Relaxed structures: TaNbO5

Films of TaNbO5 with (100) faces were cut to different thicknesses. Each has the bulk's composition, and bare surfaces. Indices refer to the conventional cell of the ordered crystal (Pmn21). The in-plane lattice was held at the bulk's, and all atoms relaxed.

The (100) surface of TaNbO5 (Pmn21), 3.9 Å film, relaxed in PBE (VASP):
14
Lattice="3.9505 0 0 0 13.0643 0 0 0 14.9291" pbc="T T F"
O 2.021 4.622 6.347
O 2.02 8.441 6.35
O 0.136 2.577 6.379
O 0.091 10.495 6.401
Ta 3.878 4.61 6.818
Nb 3.798 8.44 6.849
O 0.076 6.538 6.97
O 3.875 0.006 7.959
Nb 0.153 1.908 8.08
Ta 0.072 11.143 8.111
O 3.86 3.963 8.528
O 3.814 9.109 8.55
O 1.931 1.909 8.579
O 1.93 11.155 8.582

The (100) surface of TaNbO5 (Pmn21), 5.8 Å film, relaxed in PBE (VASP):
21
Lattice="3.9505 0 0 0 13.0643 0 0 0 16.8582" pbc="T T F"
O 0.029 6.549 5.849
O 1.926 8.42 6.134
O 1.957 4.669 6.229
Ta 3.797 4.763 6.586
Nb 3.673 8.328 6.566
O 0.052 10.225 6.731
O 0.061 2.835 6.788
Nb 0.252 1.861 8.429
O 2.069 1.866 8.429
O 3.807 5.199 8.429
O 3.655 7.946 8.429
Ta 0.159 11.145 8.429
O 2.055 11.08 8.429
O 0.061 13.032 8.429
O 0.061 2.835 10.071
O 0.052 10.225 10.127
Ta 3.797 4.763 10.272
Nb 3.673 8.328 10.293
O 1.957 4.669 10.629
O 1.926 8.42 10.725
O 0.029 6.549 11.009

The (100) surface of TaNbO5 (Pmn21), 7.7 Å film, relaxed in PBE (VASP):
28
Lattice="3.9505 0 0 0 13.0643 0 0 0 18.7873" pbc="T T F"
O 2.034 4.611 6.249
O 2.035 8.444 6.234
O 0.116 10.405 6.446
O 0.124 2.635 6.477
O 0.109 6.545 6.535
Ta 3.874 4.623 6.692
Nb 3.798 8.452 6.698
O 0.086 13.052 8.001
Nb 0.249 1.867 8.179
Ta 0.184 11.146 8.189
O 2.06 1.955 8.385
O 2.06 11.099 8.365
O 3.908 4.305 8.517
O 3.885 8.841 8.526
O 0.065 2.309 10.261
O 0.042 10.837 10.27
O 1.891 4.567 10.422
O 1.891 8.487 10.402
Ta 3.767 4.614 10.598
Nb 3.701 8.399 10.608
O 3.865 6.52 10.787
Nb 0.152 1.92 12.089
Ta 0.076 11.156 12.096
O 3.841 0.013 12.253
O 3.835 3.873 12.341
O 3.827 9.167 12.31
O 1.917 11.143 12.538
O 1.915 1.912 12.554

The (100) surface of TaNbO5 (Pmn21), 9.6 Å film, relaxed in PBE (VASP):
35
Lattice="3.9505 0 0 0 13.0643 0 0 0 20.7164" pbc="T T F"
O 2.027 8.506 6.017
O 2.016 4.553 6.056
O 0.072 6.545 6.34
Ta 3.862 4.602 6.527
Nb 3.784 8.493 6.521
O 0.071 2.594 6.619
O 0.079 10.453 6.555
O 0.048 13.037 8.317
Nb 0.187 1.871 8.365
O 3.861 4.486 8.377
O 3.822 8.694 8.383
Ta 0.131 11.116 8.367
O 2.003 1.989 8.504
O 2.016 11.045 8.463
O 3.933 2.551 10.358
O 1.838 4.608 10.358
Ta 3.678 4.62 10.358
O 3.834 6.547 10.358
Nb 3.602 8.405 10.358
O 1.816 8.459 10.358
O 3.943 10.534 10.358
O 2.003 1.989 12.213
O 3.861 4.486 12.339
O 3.822 8.694 12.333
O 2.016 11.045 12.254
Ta 0.131 11.116 12.349
Nb 0.187 1.871 12.351
O 0.048 13.037 12.399
O 0.071 2.594 14.098
Ta 3.862 4.602 14.189
Nb 3.784 8.493 14.195
O 0.079 10.453 14.161
O 0.072 6.545 14.376
O 2.016 4.553 14.661
O 2.027 8.506 14.7
